Hexagonal TaNb2C from first principles

This crystal was modelled from TaMo2C (P63/mmc; itself made from Nb2AlC by substitution) by replacing Mo by Nb.

The geometry is from r2SCAN (our DFT code, 500 eV cutoff) under symmetry constraints. Values from the hybrid HSE06 (our DFT code), PBEsol (our DFT code) and the machine-learned potential MACE-MPA-0 follow a separate relaxation.

Computing times, on virtual CPUs of a shared Intel Xeon server
Method | k-points | One run
r2SCAN (our DFT code) | 13×13×3 | 55 s on 1 CPU
r2SCAN (VASP) | 13×13×3 | not given
PBEsol (our DFT code) | 13×13×3 | 35 s on 1 CPU
OFR2 (VASP) | 13×13×3 | not given
SCAN (GPAW) | 13×13×3 | not given
HSE06 (our DFT code) | 11×11×3 | 48 s on 6 CPUs
MACE-MPA-0 | n/a | under 1 s on 1 CPU
One run is the wall time to compute the 8-atom cell from scratch, at fixed geometry with those k-points, plus any analysis of its bands, orbitals and charges, which differs between methods.

A machine-learned potential finds that this structure, once disturbed, distorts and gains at least 47 meV per atom. The formation energy's elemental references include diamond-cubic C. HSE06 tends to make a metal's bands too wide and its moments too large, so a GGA is often nearer to measurement. The density of states is a broadened average over interpolated bands, and can be 20% or more from the value at the Fermi level itself.

Formation energy (eV/atom): r2SCAN gives −0.314, HSE06 gives −0.351, PBEsol gives −0.274, MACE-MPA-0 gives −0.299
Volume per atom (Å³): r2SCAN gives 15.28, HSE06 gives 15.15, PBEsol gives 14.95, MACE-MPA-0 gives 15.22
Density of states at E_F (states/eV per atom): r2SCAN gives 0.94, HSE06 gives 0.81, PBEsol gives 0.93
Highest phonon at Γ (cm⁻¹): PBEsol gives 650, MACE-MPA-0 gives 522

It has no band gap in r2SCAN, and the states at the Fermi level are mainly Nb d and Ta d. It has none in HSE06 either.

At 0 K, PBEsol finds it unstable, with imaginary vibration at the zone centre (down to 52i cm⁻¹).

data_TaNb2C
_symmetry_space_group_name_H-M 'P63/mmc'
_symmetry_Int_Tables_number 194
_cell_length_a 3.071
_cell_length_b 3.071
_cell_length_c 14.968
_cell_angle_alpha 90
_cell_angle_beta 90
_cell_angle_gamma 120
loop_
_atom_site_label
_atom_site_fract_x
_atom_site_fract_y
_atom_site_fract_z
C1 0 0 0
Nb1 0.3333 0.6667 0.0851
Ta1 0.6667 0.3333 0.25